Relaxed structures: BaZrTi2O7

In BaZrTi2O7, every Zr atom was replaced by Sn or Hf. Each began in the structure of BaZrTi2O7, and the atoms and the lattice relaxed within its symmetry.

BaZrTi2O7 (Imma), unstable to distortion according to a learned potential, relaxed in PBEsol (VASP):
{"group": "Imma", "cell": {"a": 6.914, "b": 7.353, "c": 10.53}, "sites": [["Ba", "4c", 0.25, 0.25, 0.25], ["O", "4e", 0, 0.25, 0.0579], ["O", "4e", 0, 0.25, 0.4231], ["O", "4e", 0, 0.25, 0.69], ["O", "16j", 0.2241, 0.0536, 0.8842], ["Ti", "4a", 0, 0, 0], ["Ti", "4d", 0.25, 0.25, 0.75], ["Zr", "4b", 0, 0, 0.5]]}

BaZrTi2O7 (Imma), unstable to distortion according to a learned potential, relaxed in LDA (our DFT code):
{"group": "Imma", "cell": {"a": 6.851, "b": 7.285, "c": 10.423}, "sites": [["Ba", "4c", 0.25, 0.25, 0.25], ["O", "4e", 0, 0.25, 0.0579], ["O", "4e", 0, 0.25, 0.4224], ["O", "4e", 0, 0.25, 0.6873], ["O", "16j", 0.2232, 0.0538, 0.8839], ["Ti", "4a", 0, 0, 0], ["Ti", "4d", 0.25, 0.25, 0.75], ["Zr", "4b", 0, 0, 0.5]]}

BaSnTi2O7 (Imma), unstable to distortion according to a learned potential, relaxed in PBEsol (VASP):
{"group": "Imma", "cell": {"a": 6.911, "b": 7.349, "c": 10.686}, "sites": [["Ba", "4c", 0.25, 0.25, 0.25], ["O", "4e", 0, 0.25, 0.0582], ["O", "4e", 0, 0.25, 0.4286], ["O", "4e", 0, 0.25, 0.7104], ["O", "16j", 0.2306, 0.0532, 0.8855], ["Sn", "4b", 0, 0, 0.5], ["Ti", "4a", 0, 0, 0], ["Ti", "4d", 0.25, 0.25, 0.75]]}

BaSnTi2O7 (Imma), unstable to distortion according to a learned potential, relaxed in LDA (our DFT code):
{"group": "Imma", "cell": {"a": 6.838, "b": 7.284, "c": 10.577}, "sites": [["Ba", "4c", 0.25, 0.25, 0.25], ["O", "4e", 0, 0.25, 0.0582], ["O", "4e", 0, 0.25, 0.4292], ["O", "4e", 0, 0.25, 0.7078], ["O", "16j", 0.2302, 0.0532, 0.8855], ["Sn", "4b", 0, 0, 0.5], ["Ti", "4a", 0, 0, 0], ["Ti", "4d", 0.25, 0.25, 0.75]]}

BaHfTi2O7 (Imma), unstable to distortion according to a learned potential, relaxed in PBEsol (VASP):
{"group": "Imma", "cell": {"a": 6.869, "b": 7.357, "c": 10.549}, "sites": [["Ba", "4c", 0.25, 0.25, 0.25], ["Hf", "4b", 0, 0, 0.5], ["O", "4e", 0, 0.25, 0.0573], ["O", "4e", 0, 0.25, 0.4261], ["O", "4e", 0, 0.25, 0.6945], ["O", "16j", 0.2284, 0.0529, 0.8852], ["Ti", "4a", 0, 0, 0], ["Ti", "4d", 0.25, 0.25, 0.75]]}

BaHfTi2O7 (Imma), unstable to distortion according to a learned potential, relaxed in LDA (our DFT code):
{"group": "Imma", "cell": {"a": 6.814, "b": 7.295, "c": 10.443}, "sites": [["Ba", "4c", 0.25, 0.25, 0.25], ["Hf", "4b", 0, 0, 0.5], ["O", "4e", 0, 0.25, 0.0573], ["O", "4e", 0, 0.25, 0.4248], ["O", "4e", 0, 0.25, 0.6909], ["O", "16j", 0.2265, 0.0532, 0.8847], ["Ti", "4a", 0, 0, 0], ["Ti", "4d", 0.25, 0.25, 0.75]]}
